Computed properties of TiTa2SnC4 (R3m)

This crystal was built from ZrNb2SiC4 (R3m; itself made from HfNb2VC4 by substitution) by replacing Nb by Ta, then replacing Zr by Ti, then replacing Si by Sn.

Method
Structure relaxed by r2SCAN in the program VASP. Relaxed separately: PBEsol (VASP) and the machine-learned potential PET-OMAD-S.

Computing times, on virtual CPUs of a shared Intel Xeon server
Method | k-points | One run
r2SCAN (VASP) | 14×14×14 | not given
PBEsol (VASP) | 14×14×14 | not given
MS-B86bl (VASP) | 14×14×14 | not given
PET-OMAD-S | n/a | under 1 s on 1 CPU
PBEsol+DMFT (w2dynamics) | 12×12×12 | 14 min on 8 CPUs
One run is the wall time to compute the 8-atom cell from scratch, at fixed geometry with those k-points, plus any analysis of its bands, orbitals and charges, which differs between methods. DMFT's k-points and times are for primitive cells, which can have fewer atoms, and one run covers its bands and all the iterations of its loop.

The formation energy's elemental references include diamond-cubic C. The density of states is a broadened average over interpolated bands, and can be 20% or more from the value at the Fermi level itself.

Structure
The crystal is trigonal (R3m). Its primitive cell in extended XYZ format, in Å:
8
Lattice="1.5914 2.7565 0 -1.5914 2.7565 0 0 -1.8376 10.4725" pbc="T T T"
C 0 0 3.877
C 0 1.838 1.3
C 0 1.838 9.295
C 0 3.675 6.418
Sn 0 0 7.947
Ti 0 0 0.123
Ta 0 1.838 5.093
Ta 0 3.675 2.601

Properties
Method | Formation energy (eV/atom) | Volume per atom (Å³) | Bulk modulus (GPa) | Density of states at E_F (states/eV per atom)
r2SCAN | −0.238 | 11.49 | n/a | 0.14
PBEsol | −0.181 | 11.31 | n/a | 0.14
PET-OMAD-S | −0.188 | 11.25 | 243 | n/a

It has no band gap in r2SCAN, and the states at the Fermi level are mainly Ta d and Ti d. Dynamical mean-field theory (PBEsol+DMFT in w2dynamics; U = 3.7 eV and J = 0.57 eV on Ti d) describes the paramagnet at 600 K. Such results depend on U and J. The paramagnet is a Fermi liquid. It has a mass enhancement of 1.0 and no large unscreened d moment.

Stability
At 0 K, PET-OMAD-S finds no imaginary vibration in a supercell of 32 atoms.